Relaxed structures: RuPt2Ni2Al5

In RuPt2Ni2Al5, every Al atom was replaced by Si, Co or Ga. Each began in the structure of RuPt2Ni2Al5, and the atoms and the lattice relaxed within its symmetry.

RuPt2Ni2Al5 (P4mm), relaxed in PBEsol (VASP):
{"group": "P4mm", "cell": {"a": 2.998, "c": 14.526}, "sites": [["Al", "1b", 0.5, 0.5, 0.0939], ["Al", "1b", 0.5, 0.5, 0.309], ["Al", "1b", 0.5, 0.5, 0.4977], ["Al", "1b", 0.5, 0.5, 0.6909], ["Al", "1b", 0.5, 0.5, 0.9084], ["Ni", "1a", 0, 0, 0.0001], ["Ni", "1a", 0, 0, 0.4001], ["Pt", "1a", 0, 0, 0.203], ["Pt", "1a", 0, 0, 0.8017], ["Ru", "1a", 0, 0, 0.5952]]}

RuPt2Ni2Ga5 (P4mm), held on the lattice of RuPt2Ni2Al5, relaxed in PBEsol (VASP):
{"group": "P4mm", "cell": {"a": 2.998, "c": 14.525}, "sites": [["Ga", "1b", 0.5, 0.5, 0.0931], ["Ga", "1b", 0.5, 0.5, 0.3105], ["Ga", "1b", 0.5, 0.5, 0.4951], ["Ga", "1b", 0.5, 0.5, 0.6908], ["Ga", "1b", 0.5, 0.5, 0.9108], ["Ni", "1a", 0, 0, 0.0003], ["Ni", "1a", 0, 0, 0.4], ["Pt", "1a", 0, 0, 0.2034], ["Pt", "1a", 0, 0, 0.802], ["Ru", "1a", 0, 0, 0.5941]]}
